Relaxed structures: Ru3Co

Films of Ru3Co were cut with (0001) or (10-10) faces. Each has the bulk's composition, and bare surfaces. The in-plane lattice was held at the bulk's, and all atoms relaxed.

Ru3Co (P63/mmc), relaxed in PBEsol (VASP):
{"group": "P6_3/mmc", "cell": {"a": 5.266, "c": 4.162}, "sites": [["Co", "2d", "1/3", "2/3", 0.75], ["Ru", "6h", 0.1703, 0.3405, 0.25]]}

Ru3Co (P63/mmc), relaxed in vdW-DF-C09 (SIESTA):
{"group": "P6_3/mmc", "cell": {"a": 5.282, "c": 4.175}, "sites": [["Co", "2d", "1/3", "2/3", 0.75], ["Ru", "6h", 0.1702, 0.3404, 0.25]]}

The (0001) surface of Ru3Co (P63/mmc), 8.3 Å film, relaxed in PBEsol (VASP):
16
Lattice="5.2654 0 0 -2.6327 4.56 0 0 0 19.2423" pbc="T T F"
Ru 0 1.508 6.54
Ru -1.326 3.806 6.54
Ru 1.326 3.806 6.54
Co 2.633 1.52 6.585
Ru 1.348 0.778 8.568
Ru 3.918 0.778 8.568
Co 0 3.04 8.587
Ru 2.633 3.004 8.568
Co 2.633 1.52 10.655
Ru 0 1.556 10.675
Ru -1.285 3.782 10.675
Ru 1.285 3.782 10.675
Ru 1.306 0.754 12.702
Ru 3.959 0.754 12.702
Co 0 3.04 12.657
Ru 2.633 3.052 12.702

The (0001) surface of Ru3Co (P63/mmc), 8.3 Å film, relaxed in vdW-DF-C09 (SIESTA):
16
Lattice="5.2822 0 0 -2.6411 4.5745 0 0 0 19.2423" pbc="T T F"
Ru 0 1.516 6.528
Ru -1.328 3.816 6.528
Ru 1.328 3.816 6.528
Co 2.641 1.525 6.58
Ru 1.351 0.78 8.566
Ru 3.931 0.78 8.566
Co 0 3.05 8.585
Ru 2.641 3.014 8.566
Co 2.641 1.525 10.657
Ru 0 1.561 10.676
Ru -1.29 3.794 10.676
Ru 1.29 3.794 10.676
Ru 1.313 0.758 12.714
Ru 3.969 0.758 12.714
Co 0 3.05 12.663
Ru 2.641 3.058 12.714

The (10-10) surface of Ru3Co (P63/mmc), 9.1 Å film, spin-polarized, relaxed in PBEsol (VASP):
16
Lattice="5.2654 0 0 0 4.1617 0 0 0 20.5678" pbc="T T F"
Ru 1.327 3.121 6.565
Ru 3.938 3.121 6.565
Ru 0 1.04 7.244
Co 2.633 1.04 7.296
Ru 2.633 3.121 8.721
Co 0 3.121 8.781
Ru 1.295 1.04 9.493
Ru 3.97 1.04 9.493
Ru 1.295 3.121 11.075
Ru 3.97 3.121 11.075
Co 0 1.04 11.787
Ru 2.633 1.04 11.847
Ru 0 3.121 13.324
Co 2.633 3.121 13.271
Ru 1.327 1.04 14.003
Ru 3.938 1.04 14.003

The (10-10) surface of Ru3Co (P63/mmc), 9.1 Å film, spin-polarized, relaxed in vdW-DF-C09 (SIESTA):
16
Lattice="5.2822 0 0 0 4.1751 0 0 0 20.5678" pbc="T T F"
Ru 1.331 3.131 6.548
Ru 3.951 3.131 6.548
Ru 0 1.044 7.238
Co 2.641 1.044 7.293
Ru 2.641 3.131 8.717
Co 0 3.131 8.783
Ru 1.3 1.044 9.492
Ru 3.982 1.044 9.492
Ru 1.3 3.131 11.076
Ru 3.982 3.131 11.076
Co 0 1.044 11.785
Ru 2.641 1.044 11.85
Ru 0 3.131 13.33
Co 2.641 3.131 13.275
Ru 1.331 1.044 14.02
Ru 3.951 1.044 14.02
